Relaxed structures: ZrAgCu4

In ZrAgCu4, one Zr atom in 4 was replaced by Ta or W. All runs used one cell of 24 atoms, in which the atoms and the lattice relaxed.

ZrAgCu4 (F-43m), relaxed in PBEsol (GPAW):
{"group": "F-43m", "cell": {"a": 6.905}, "sites": [["Ag", "4a", 0, 0, 0], ["Cu", "16e", 0.1254, 0.1254, 0.6254], ["Zr", "4c", 0.25, 0.25, 0.25]]}

Ta substituting for Zr in ZrAgCu4 (F-43m), 1 in 4, relaxed in PBEsol (GPAW):
{"group": "P-43m", "cell": {"a": 6.878}, "sites": [["Ag", "4e", 0.2485, 0.2485, 0.7515], ["Cu", "4e", 0.3751, 0.3751, 0.3751], ["Cu", "12i", 0.1229, 0.1229, 0.3719], ["Ta", "1a", 0, 0, 0], ["Zr", "3c", 0, 0.5, 0.5]]}

W substituting for Zr in ZrAgCu4 (F-43m), 1 in 4, relaxed in PBEsol (GPAW):
{"group": "P-43m", "cell": {"a": 6.864}, "sites": [["Ag", "4e", 0.2486, 0.2486, 0.7514], ["Cu", "4e", 0.3748, 0.3748, 0.3748], ["Cu", "12i", 0.1221, 0.1221, 0.3703], ["W", "1a", 0, 0, 0], ["Zr", "3c", 0, 0.5, 0.5]]}
